Relaxed structures: K3AuSn4

In K3AuSn4, one Sn atom in 16 (site 2 of 2) was replaced by Sb or Bi. All runs used one cell of 32 atoms, in which the atoms and the lattice relaxed.

K3AuSn4 (Pmmn), relaxed in PBEsol:
{"group": "Pmmn", "origin": 2, "cell": {"a": 6.837, "b": 12.58, "c": 6.531}, "sites": [["Au", "2b", 0.25, 0.75, 0.1867], ["K", "2a", 0.25, 0.25, 0.9436], ["K", "4e", 0.25, 0.0035, 0.3294], ["Sn", "4e", 0.25, 0.6269, 0.8332], ["Sn", "4f", 0.019, 0.75, 0.538]]}

K3AuSn4 (Pmmn), relaxed in HSE06:
{"group": "Pmmn", "origin": 2, "cell": {"a": 7.013, "b": 12.785, "c": 6.599}, "sites": [["Au", "2b", 0.25, 0.75, 0.1873], ["K", "2a", 0.25, 0.25, 0.9388], ["K", "4e", 0.25, 0.0052, 0.3304], ["Sn", "4e", 0.25, 0.6287, 0.8335], ["Sn", "4f", 0.0261, 0.75, 0.5409]]}

Sb substituting for Sn (site 2 of 2) in K3AuSn4 (Pmmn), 1 in 16, relaxed in r2SCAN:
32
Lattice="-6.9367 0 -6.5433 6.9637 0 -6.5717 0 -12.6659 0" pbc="T T T"
K 0.058 0 -12.712
Sn 0.004 -7.893 -12.023
Sn 0.004 -4.773 -12.023
Sn -1.561 -6.333 -10.087
Sn 1.578 -6.333 -10.094
Sn -1.873 0 -9.576
Sb 1.938 0 -9.566
K 0.008 -9.567 -8.717
K 0.008 -3.099 -8.717
Au 0.012 -6.333 -7.776
Sn -3.493 -11.123 -7.641
Sn 3.566 -11.139 -7.64
Sn -3.493 -1.543 -7.641
Sn 3.566 -1.527 -7.64
K 3.484 -6.333 -6.952
K -3.467 -6.333 -6.939
K -0.008 0 -6.225
Sn 0.009 -7.892 -5.47
Sn 0.009 -4.773 -5.47
Au -3.442 0 -5.323
Au 3.442 0 -5.313
K -3.459 -9.442 -4.404
K 3.458 -9.443 -4.388
K -3.459 -3.224 -4.404
K 3.458 -3.223 -4.388
Sn -1.568 -6.333 -3.542
Sn 1.567 -6.333 -3.531
Sn -1.782 0 -3.053
Sn 1.824 0 -3.044
K 0.03 -9.536 -2.162
K 0.03 -3.13 -2.162
Au -0.015 -6.333 -1.216

Sb substituting for Sn (site 2 of 2) in K3AuSn4 (Pmmn), 1 in 16, relaxed in PBEsol:
32
Lattice="-6.7666 0 -6.4982 6.7905 0 -6.5238 0 -12.6319 0" pbc="T T T"
K 0.048 0 -12.652
Sn 0.002 -7.863 -11.932
Sn 0.002 -4.769 -11.932
Sn -1.589 -6.316 -10.005
Sn 1.6 -6.316 -10.01
Sn -1.78 0 -9.518
Sb 1.838 0 -9.503
K 0.004 -9.504 -8.646
K 0.004 -3.128 -8.646
Au 0.008 -6.316 -7.731
Sn -3.401 -11.09 -7.592
Sn 3.474 -11.104 -7.596
Sn -3.401 -1.542 -7.592
Sn 3.474 -1.528 -7.596
K -3.383 -6.316 -6.851
K 3.396 -6.316 -6.863
K -0.006 0 -6.207
Sn 0.008 -7.862 -5.424
Sn 0.008 -4.77 -5.424
Au -3.37 0 -5.285
Au 3.359 0 -5.28
K -3.374 -9.425 -4.384
K 3.374 -9.431 -4.368
K -3.374 -3.207 -4.384
K 3.374 -3.201 -4.368
Sn -1.592 -6.316 -3.503
Sn 1.594 -6.316 -3.494
Sn -1.701 0 -3.043
Sn 1.741 0 -3.027
K 0.028 -9.479 -2.139
K 0.028 -3.153 -2.139
Au -0.011 -6.316 -1.217

Sb substituting for Sn (site 2 of 2) in K3AuSn4 (Pmmn), 1 in 16, relaxed in r2SCAN+rVV10:
32
Lattice="-6.8537 0 -6.5106 6.8787 0 -6.5372 0 -12.4682 0" pbc="T T T"
K 0.056 0 -12.66
Sn 0.001 -7.794 -11.951
Sn 0.001 -4.674 -11.951
Sn -1.566 -6.234 -10.024
Sn 1.579 -6.234 -10.032
Sn -1.836 0 -9.539
Sb 1.895 0 -9.526
K 0.012 -9.419 -8.665
K 0.012 -3.049 -8.665
Au 0.01 -6.234 -7.727
Sn -3.449 -10.922 -7.612
Sn 3.521 -10.937 -7.612
Sn -3.449 -1.546 -7.612
Sn 3.521 -1.531 -7.612
K -3.427 -6.234 -6.89
K 3.439 -6.234 -6.903
K -0.007 0 -6.205
Sn 0.007 -7.793 -5.432
Sn 0.007 -4.675 -5.432
Au -3.4 0 -5.309
Au 3.399 0 -5.301
K -3.421 -9.288 -4.385
K 3.418 -9.289 -4.372
K -3.421 -3.181 -4.385
K 3.418 -3.179 -4.372
Sn -1.573 -6.234 -3.513
Sn 1.569 -6.234 -3.502
Sn -1.745 0 -3.047
Sn 1.789 0 -3.036
K 0.027 -9.387 -2.145
K 0.027 -3.081 -2.145
Au -0.016 -6.234 -1.2

Sb substituting for Sn (site 2 of 2) in K3AuSn4 (Pmmn), 1 in 16, relaxed in HSE06:
32
Lattice="-6.9341 0 -6.5694 6.9335 0 -6.5687 0 -12.8417 0" pbc="T T T"
K 0.043 0 -12.732
Sn -0.02 -7.973 -12.039
Sn -0.02 -4.869 -12.039
Sn -1.591 -6.421 -10.105
Sn 1.569 -6.421 -10.115
Sn -1.88 0 -9.597
Sb 1.898 0 -9.554
K -0.022 -9.683 -8.732
K -0.022 -3.159 -8.732
Au -0.001 -6.421 -7.797
Sn -3.498 -11.302 -7.671
Sn 3.541 -11.317 -7.664
Sn -3.498 -1.54 -7.671
Sn 3.541 -1.525 -7.664
K -3.478 -6.421 -6.946
K 3.457 -6.421 -6.942
K -0.021 0 -6.236
Sn -0.001 -7.972 -5.474
Sn -0.001 -4.87 -5.474
Au -3.462 0 -5.327
Au 3.42 0 -5.311
K -3.454 -9.562 -4.431
K 3.444 -9.567 -4.397
K -3.454 -3.28 -4.431
K 3.444 -3.275 -4.397
Sn -1.584 -6.421 -3.547
Sn 1.572 -6.421 -3.541
Sn -1.776 0 -3.058
Sn 1.803 0 -3.025
K 0.028 -9.654 -2.165
K 0.028 -3.188 -2.165
Au -0.015 -6.421 -1.226

Bi substituting for Sn (site 2 of 2) in K3AuSn4 (Pmmn), 1 in 16, relaxed in r2SCAN:
32
Lattice="-6.9105 0 -6.5556 6.9373 0 -6.5837 0 -12.7214 0" pbc="T T T"
K 0.074 0 -12.793
Sn 0.007 -7.921 -12.037
Sn 0.007 -4.801 -12.037
Sn -1.565 -6.361 -10.104
Sn 1.576 -6.361 -10.102
Sn -1.818 0 -9.597
Bi 1.757 0 -9.568
K -0.032 -9.562 -8.705
K -0.032 -3.159 -8.705
Au 0.006 -6.361 -7.782
Sn -3.469 -11.184 -7.69
Sn 3.556 -11.201 -7.671
Sn -3.469 -1.538 -7.69
Sn 3.556 -1.521 -7.671
K 3.471 -6.361 -6.953
K -3.455 -6.361 -6.935
K 0.013 0 -6.199
Sn 0.006 -7.917 -5.466
Sn 0.006 -4.805 -5.466
Au -3.326 0 -5.356
Au 3.475 0 -5.318
K -3.451 -9.502 -4.42
K 3.448 -9.499 -4.416
K -3.451 -3.219 -4.42
K 3.448 -3.222 -4.416
Sn -1.571 -6.361 -3.535
Sn 1.571 -6.361 -3.528
Sn 1.795 0 -3.06
Sn -1.754 0 -3.047
K 0.03 -9.565 -2.164
K 0.03 -3.156 -2.164
Au -0.012 -6.361 -1.21

Bi substituting for Sn (site 2 of 2) in K3AuSn4 (Pmmn), 1 in 16, relaxed in PBEsol:
32
Lattice="-6.7653 0 -6.509 6.7906 0 -6.5359 0 -12.6658 0" pbc="T T T"
K 0.063 0 -12.728
Sn 0.008 -7.884 -11.944
Sn 0.008 -4.782 -11.944
Sn -1.579 -6.333 -10.016
Sn 1.595 -6.333 -10.017
Sn -1.745 0 -9.541
Bi 1.698 0 -9.517
K -0.028 -9.503 -8.636
K -0.028 -3.163 -8.636
Au 0.008 -6.333 -7.726
Sn -3.399 -11.132 -7.641
Sn 3.49 -11.147 -7.62
Sn -3.399 -1.534 -7.641
Sn 3.49 -1.519 -7.62
K -3.384 -6.333 -6.852
K 3.396 -6.333 -6.865
K 0.01 0 -6.19
Sn 0.005 -7.88 -5.42
Sn 0.005 -4.785 -5.42
Au -3.28 0 -5.321
Au 3.394 0 -5.285
K -3.375 -9.475 -4.397
K 3.376 -9.473 -4.39
K -3.375 -3.191 -4.397
K 3.376 -3.193 -4.39
Sn -1.59 -6.333 -3.497
Sn 1.584 -6.333 -3.488
Sn 1.716 0 -3.053
Sn -1.68 0 -3.044
K 0.03 -9.505 -2.14
K 0.03 -3.161 -2.14
Au -0.014 -6.333 -1.202

Bi substituting for Sn (site 2 of 2) in K3AuSn4 (Pmmn), 1 in 16, relaxed in r2SCAN+rVV10:
32
Lattice="-6.8346 0 -6.5211 6.8637 0 -6.5517 0 -12.5121 0" pbc="T T T"
K 0.074 0 -12.732
Sn 0.009 -7.818 -11.968
Sn 0.009 -4.694 -11.968
Sn -1.56 -6.256 -10.043
Sn 1.579 -6.256 -10.043
Sn -1.786 0 -9.558
Bi 1.729 0 -9.534
K -0.024 -9.412 -8.657
K -0.024 -3.1 -8.657
Sn -3.432 -10.972 -7.657
Au 0.009 -6.256 -7.732
Sn -3.432 -1.54 -7.657
Sn 3.521 -10.988 -7.642
Sn 3.521 -1.524 -7.642
K -3.417 -6.256 -6.892
K 3.434 -6.256 -6.909
K 0.017 0 -6.183
Sn 0.006 -7.814 -5.431
Sn 0.006 -4.698 -5.431
Au -3.288 0 -5.338
Au 3.437 0 -5.307
K -3.415 -9.341 -4.398
K 3.412 -9.336 -4.397
K -3.415 -3.171 -4.398
K 3.412 -3.176 -4.397
Sn -1.572 -6.256 -3.51
Sn 1.567 -6.256 -3.501
Sn 1.762 0 -3.055
Sn -1.717 0 -3.039
K 0.03 -9.413 -2.148
K 0.03 -3.1 -2.148
Au -0.015 -6.256 -1.194

Bi substituting for Sn (site 2 of 2) in K3AuSn4 (Pmmn), 1 in 16, relaxed in HSE06:
32
Lattice="-6.9256 0 -6.5907 6.9131 0 -6.5774 0 -12.8985 0" pbc="T T T"
K 0.043 0 -12.831
Sn -0.025 -8.001 -12.056
Sn -0.025 -4.898 -12.056
Sn -1.599 -6.449 -10.125
Sn 1.559 -6.449 -10.131
Sn -1.839 0 -9.631
Bi 1.716 0 -9.56
K -0.066 -9.689 -8.721
K -0.066 -3.209 -8.721
Au -0.01 -6.449 -7.803
Sn -3.486 -11.365 -7.726
Sn 3.536 -11.385 -7.689
Sn -3.486 -1.534 -7.726
Sn 3.536 -1.514 -7.689
K -3.48 -6.449 -6.948
K 3.443 -6.449 -6.943
K -0.002 0 -6.219
Sn -0.007 -7.997 -5.471
Sn -0.007 -4.901 -5.471
Au -3.372 0 -5.368
Au 3.444 0 -5.312
K -3.455 -9.632 -4.451
K -3.455 -3.266 -4.451
K 3.439 -9.631 -4.425
K 3.439 -3.267 -4.425
Sn -1.589 -6.449 -3.544
Sn 1.57 -6.449 -3.541
Sn -1.764 0 -3.068
Sn 1.775 0 -3.04
K 0.025 -9.694 -2.165
K 0.025 -3.205 -2.165
Au -0.015 -6.449 -1.22
